Crystal record: Zr5VN6 (C2/m)

This crystal was derived from Zr5TiN6 (C2/m; itself made from ZrN by substitution) by replacing Ti by V.

How was it computed?
PBEsol: plane-wave DFT (VASP), gave the structure
MACE-MPA-0: machine-learned potential, relaxed for itself
r2SCAN: meta-GGA DFT (VASP), at the PBEsol geometry

Computing times, on virtual CPUs of a shared server
Method | k-points | One run
PBEsol (VASP) | 8×8×6 | 3.8 min on 16 CPUs
r2SCAN (VASP) | 8×8×6 | 14 min on 16 CPUs
MACE-MPA-0 | n/a | under 1 s on 1 CPU
One run is the wall time to compute the 12-atom cell from scratch, at fixed geometry with those k-points, plus any analysis of its bands, orbitals and charges, which differs between methods.

The density of states is a broadened average over interpolated bands, and can be 20% or more from the value at the Fermi level itself. The spins were started parallel, and another order may lie lower. The k-mesh alone can make changes of about 3% in the density of states, so its trend here is hardly resolved.

Where are the atoms?
Monoclinic, C2/m (No. 12), with a = 10.043 Å, b = 4.514 Å, c = 6.353 Å, β = 108.4°
N 2a (0, 0, 0), 4i (0.6644, 0, 0.328), 2c (0, 0, 1/2), 4i (0.3366, 0, 0.164)
V 2b (0, 1/2, 0)
Zr 2d (0, 1/2, 1/2), 4i (0.8326, 0, 0.163), 4i (0.1624, 0, 0.327)

What does the calculation predict?
Property | PBEsol | MACE-MPA-0 | r2SCAN
Formation energy (eV/atom) | −1.793 | −1.596 | n/a
Spin moment per atom (μB) | 0.12 | n/a | 0.17
Volume per atom (Å³) | 11.39 | 11.80 | n/a
Bulk modulus (GPa) | n/a | 234 | n/a
Density of states within 0.4 eV of E_F (states/eV per atom) | 0.38 | n/a | 0.29

It has no band gap in PBEsol, and the states at the Fermi level are mainly Zr d and V d.

What is known of its stability?
At 0 K, MACE-MPA-0 finds no imaginary vibration at the zone centre.